Relaxed structures: TiSnS3Se

One point defect at a time was put into TiSnS3Se: S vacancy (site 2 of 6); Ti vacancy (next to 3 S and 3 Se); O interstitial. The perfect cell has 36 atoms. Its lattice was held, and the atoms relaxed.

TiSnS3Se (P3m1), relaxed in r2SCAN+D3(BJ) (VASP):
{"group": "P3m1", "cell": {"a": 3.584, "c": 23.818}, "sites": [["S", "1a", 0, 0, 0.1305], ["S", "1b", "1/3", "2/3", 0.8812], ["S", "1c", "2/3", "1/3", 0.0061], ["S", "1c", "2/3", "1/3", 0.2424], ["S", "1c", "2/3", "1/3", 0.4894], ["S", "1c", "2/3", "1/3", 0.753], ["Se", "1a", 0, 0, 0.6212], ["Se", "1b", "1/3", "2/3", 0.3706], ["Sn", "1a", 0, 0, 0.9436], ["Sn", "1b", "1/3", "2/3", 0.6903], ["Ti", "1a", 0, 0, 0.4354], ["Ti", "1b", "1/3", "2/3", 0.1863]]}

TiSnS3Se (P3m1), relaxed in rev-vdW-DF2 (VASP):
{"group": "P3m1", "cell": {"a": 3.589, "c": 23.711}, "sites": [["S", "1a", 0, 0, 0.1298], ["S", "1b", "1/3", "2/3", 0.0078], ["S", "1b", "1/3", "2/3", 0.2429], ["S", "1b", "1/3", "2/3", 0.4901], ["S", "1b", "1/3", "2/3", 0.7547], ["S", "1c", "2/3", "1/3", 0.8799], ["Se", "1a", 0, 0, 0.6194], ["Se", "1c", "2/3", "1/3", 0.3694], ["Sn", "1a", 0, 0, 0.9438], ["Sn", "1c", "2/3", "1/3", 0.6904], ["Ti", "1a", 0, 0, 0.4358], ["Ti", "1c", "2/3", "1/3", 0.1861]]}

A neutral S vacancy (site 2 of 6) in TiSnS3Se (P3m1), 36-atom cell, relaxed in r2SCAN+D3(BJ) (VASP):
35
Lattice="0 6.2068 0 -5.3753 -3.1034 0 0 0 23.8181" pbc="T T T"
Sn 0 0.124 0.673
Sn -3.399 0.009 1.558
Sn -1.976 3.112 1.558
S 0 4.292 2.503
S -3.711 -2.042 2.894
S -1.664 1.061 2.894
S -1.785 -0.938 5.88
S -3.59 2.165 5.88
S 0 2.18 5.882
Sn -3.583 -1.97 7.369
Sn -1.792 1.133 7.369
Sn 0 4.238 7.386
Se -3.578 0.094 9.023
Se 0 0.104 9.023
Se -1.797 3.198 9.023
S -1.791 -1.033 12.172
S -3.584 2.071 12.172
S 0 2.071 12.172
Ti -3.583 -0.015 13.456
Ti -1.792 3.088 13.456
Ti 0 6.191 13.457
Se -3.583 -2.065 15.002
Se -1.792 1.038 15.002
Se 0 4.142 15.003
S -3.59 1.998 18.081
S 0 1.999 18.075
S -1.785 5.101 18.081
Ti -1.793 0.969 19.39
Ti -3.582 4.073 19.39
Ti 0 4.064 19.453
S -3.587 -0.077 20.734
S -1.788 3.026 20.734
S 0 6.147 20.763
S -3.263 1.776 23.616
S -2.112 4.879 23.616

A neutral S vacancy (site 2 of 6) in TiSnS3Se (P3m1), 36-atom cell, relaxed in rev-vdW-DF2 (VASP):
35
Lattice="0 6.217 0 -5.3841 -3.1085 0 0 0 23.7106" pbc="T T T"
Sn 0 0.134 0.618
Sn -3.418 0.006 1.557
Sn -1.966 3.114 1.557
S 0 4.335 2.524
S -3.736 -2.066 2.902
S -1.648 1.042 2.902
S -1.785 -0.936 5.803
S -3.599 2.173 5.803
S 0 2.194 5.806
Sn -3.589 -1.967 7.318
Sn -1.795 1.141 7.318
Sn 0 4.252 7.345
Se -3.581 0.097 9.012
Se 0 0.112 9.013
Se -1.803 3.205 9.012
S -1.794 -1.024 12.107
S -3.59 2.085 12.107
S 0 2.084 12.107
Ti -3.589 -0.044 13.391
Ti -1.795 3.064 13.391
Ti 0 6.172 13.394
Se -3.589 -2.048 14.965
Se -1.795 1.06 14.965
Se 0 4.168 14.968
S -3.601 2.007 17.992
S 0 2.018 17.988
S -1.783 5.115 17.992
Ti -1.793 0.944 19.283
Ti -3.591 4.053 19.283
Ti 0 4.043 19.438
S -3.585 -0.072 20.666
S -1.799 3.037 20.666
S 0 6.173 20.697
S -3.252 1.765 23.473
S -2.132 4.874 23.473

A neutral Ti vacancy (next to 3 S and 3 Se) in TiSnS3Se (P3m1), 36-atom cell, relaxed in r2SCAN+D3(BJ) (VASP):
35
Lattice="0 6.2068 0 -5.3753 -3.1034 0 0 0 23.8181" pbc="T T T"
Sn -5.317 -3.062 1.347
Sn -3.525 0.041 1.346
Sn -1.733 3.145 1.346
S -3.526 -2.029 2.832
S -5.318 1.074 2.833
S -1.735 1.074 2.833
S -5.359 -1.042 5.893
S -3.576 2.079 5.892
S -1.792 5.169 5.902
Sn -5.367 1.035 7.379
Sn -1.783 1.034 7.381
Sn -3.584 4.133 7.411
Se -3.589 0.015 9.033
Se -1.775 3.085 9.03
Se -0.002 6.199 9.052
S -2.453 4.75 11.913
S -0.566 1.709 12.602
S -4.382 1.884 12.739
Ti -3.641 -0.289 13.477
Ti -2.317 3.126 13.479
Se -1.506 0.966 14.493
Se -5.336 1.185 14.642
Se -3.411 -1.867 15.282
S -1.666 -0.954 18.039
S -5.257 -0.95 18.033
S -3.464 2.149 18.033
Ti -1.68 1.108 19.324
Ti -3.469 -1.999 19.443
Ti -5.259 1.107 19.35
S -5.258 -3.023 20.7
S -3.463 0.082 20.698
S -1.67 3.18 20.7
S -5.315 -0.993 23.675
S -1.731 -0.992 23.675
S -3.524 2.111 23.675

A neutral Ti vacancy (next to 3 S and 3 Se) in TiSnS3Se (P3m1), 36-atom cell, relaxed in rev-vdW-DF2 (VASP):
35
Lattice="0 6.217 0 -5.3841 -3.1085 0 0 0 23.7106" pbc="T T T"
Sn -5.323 -3.064 1.336
Sn -3.528 0.045 1.335
Sn -1.734 3.153 1.335
S -3.529 -2.029 2.849
S -5.325 1.079 2.851
S -1.736 1.079 2.851
S -5.365 -1.048 5.836
S -3.582 2.085 5.836
S -1.8 5.174 5.848
Sn -5.377 1.035 7.349
Sn -1.787 1.033 7.351
Sn -3.592 4.136 7.393
Se -3.599 0.018 9.041
Se -1.776 3.081 9.038
Se -0.008 6.202 9.061
S -2.427 4.749 11.863
S -0.552 1.765 12.523
S -4.418 1.907 12.685
Ti -3.604 -0.255 13.415
Ti -2.365 3.109 13.425
Se -1.473 0.964 14.438
Se -5.348 1.161 14.623
Se -3.417 -1.833 15.236
S -5.26 -0.952 17.925
S -1.663 -0.959 17.926
S -3.471 2.163 17.927
Ti -1.709 1.079 19.18
Ti -5.281 1.069 19.255
Ti -3.498 4.181 19.388
S -5.274 -3.026 20.611
S -3.464 0.089 20.605
S -1.669 3.187 20.611
S -5.322 -0.99 23.527
S -1.732 -0.99 23.527
S -3.528 2.118 23.527

A neutral O interstitial in TiSnS3Se (P3m1), 36-atom cell, relaxed in r2SCAN+D3(BJ) (VASP):
37
Lattice="0 6.2068 0 -5.3753 -3.1034 0 0 0 23.8181" pbc="T T T"
Sn -5.34 -3.068 1.333
Sn -3.548 0.035 1.333
Sn -1.756 3.138 1.334
S -3.547 -2.032 2.819
S -5.338 1.072 2.819
S -1.755 1.071 2.818
S -5.287 -0.927 5.84
S -1.69 -0.918 5.843
S -3.476 2.17 5.841
Sn -3.481 -1.958 7.32
Sn -5.277 1.142 7.33
Sn -1.692 1.148 7.353
Se -5.254 -2.99 8.971
Se -3.497 0.107 8.978
Se -1.696 3.226 8.991
S -1.56 -0.433 11.871
S -3.726 1.953 12.226
S -0.135 1.989 12.182
O -2.492 4.494 12.428
Ti -3.521 -0.208 13.292
Ti -1.91 2.868 13.518
Ti -5.31 3.047 13.687
Se -0.115 4.009 14.912
Se -1.941 0.877 15.036
Se -3.635 4.092 15.113
S -3.6 2.047 18.064
S -0.018 2.045 18.064
S -1.811 5.148 18.065
Ti -1.811 1.009 19.399
Ti -3.604 4.111 19.42
Ti -0.021 4.111 19.377
S -3.602 -0.02 20.724
S -1.807 3.081 20.725
S -0.018 6.183 20.725
S -5.341 -1.001 23.663
S -1.758 -1.001 23.663
S -3.55 2.103 23.663

A neutral O interstitial in TiSnS3Se (P3m1), 36-atom cell, relaxed in rev-vdW-DF2 (VASP):
37
Lattice="0 6.217 0 -5.3841 -3.1085 0 0 0 23.7106" pbc="T T T"
Sn -5.348 -3.079 1.323
Sn -3.553 0.03 1.324
Sn -1.758 3.139 1.325
S -3.551 -2.039 2.838
S -5.345 1.07 2.838
S -1.755 1.068 2.837
S -5.289 -0.938 5.772
S -1.68 -0.924 5.776
S -3.467 2.162 5.773
Sn -3.474 -1.97 7.275
Sn -5.274 1.136 7.291
Sn -1.683 1.142 7.323
Se -5.243 -3.002 8.966
Se -3.496 0.096 8.973
Se -1.689 3.23 8.987
S -1.559 -0.399 11.812
S -0.148 2.004 12.112
S -3.754 1.969 12.16
O -2.515 4.517 12.369
Ti -3.536 -0.195 13.228
Ti -1.919 2.881 13.439
Ti -5.323 3.065 13.647
Se -0.138 4.03 14.873
Se -1.963 0.899 14.992
Se -3.653 -2.094 15.075
S -1.833 -1.052 17.971
S -0.031 2.046 17.966
S -3.609 2.068 17.97
Ti 0 4.086 19.203
Ti -1.801 0.972 19.339
Ti -3.585 4.087 19.401
S -3.623 -0.007 20.644
S -1.806 3.095 20.65
S -0.027 6.197 20.649
S -5.349 -1.007 23.517
S -1.761 -1.008 23.517
S -3.555 2.101 23.517
